Relaxed structures: HfZrO4

Films of HfZrO4 with (110) faces were cut to different thicknesses. Each has the bulk's composition, and bare surfaces. Indices refer to the conventional cell of the ordered crystal (I41/a). On the tetragonal axes of the simpler crystal in which Zr and Hf aren't told apart, (110) is of the type {100}. The in-plane lattice was held at the bulk's, and all atoms relaxed.

The (110) surface of HfZrO4 (I41/a), 3.6 Å film, relaxed in PBEsol (VASP):
12
Lattice="6.269 -0.0005 0 -2.2036 5.869 0 0 0 14.8205" pbc="T T F"
O 2.018 0.807 6.45
O 2.047 5.061 6.45
O 0.044 2.175 6.488
O 4.022 3.694 6.488
Zr 0 0 6.904
Hf 2.033 2.934 6.952
Hf 3.135 0 7.868
Zr -1.102 2.934 7.917
O 5.124 0.759 8.332
O -1.058 5.109 8.332
O 3.149 2.127 8.371
O 0.917 3.742 8.371

The (110) surface of HfZrO4 (I41/a), 5.4 Å film, relaxed in PBEsol (VASP):
18
Lattice="6.269 -0.0005 0 -2.2036 5.869 0 0 0 16.6079" pbc="T T F"
O 1.876 0.947 5.987
O 1.77 5 6.52
Zr 0.204 0.126 6.588
O -0.035 2.317 6.588
Hf 1.951 2.953 6.738
O 3.96 3.811 6.713
O 5.252 0.736 8.157
O 2.916 1.937 8.314
Zr 5.121 2.966 8.304
O -0.96 5.392 8.294
Hf 1.15 5.717 8.304
O 0.986 3.628 8.451
Hf 6.223 0.069 9.87
O 3.922 3.756 9.894
O -0.148 2.152 10.02
Zr 1.987 2.699 10.02
O 2.039 5.388 10.088
O 1.806 0.845 10.621

The (110) surface of HfZrO4 (I41/a), 7.1 Å film, relaxed in PBEsol (VASP):
24
Lattice="6.269 -0.0005 0 -2.2036 5.869 0 0 0 18.3954" pbc="T T F"
O 2.399 0.537 6.371
O 0.419 1.905 6.427
O 4.398 3.44 6.37
O 2.423 4.812 6.426
Hf 2.46 2.638 6.795
Zr -1.774 5.573 6.769
Zr -0.718 2.665 7.889
Hf 1.323 5.603 7.884
O 3.611 1.821 8.19
O -0.597 4.777 8.166
O 5.649 0.41 8.345
O 1.428 3.372 8.345
O -0.497 2.496 10.05
O 1.551 5.458 10.05
O 1.528 1.091 10.229
O 3.589 4.047 10.206
Hf 5.877 0.266 10.511
Zr 1.649 3.204 10.506
Zr 2.705 0.296 11.626
Hf 4.74 3.23 11.601
O 4.777 1.056 11.969
O 2.802 2.428 12.026
O 0.512 3.964 11.968
O -1.468 5.331 12.024
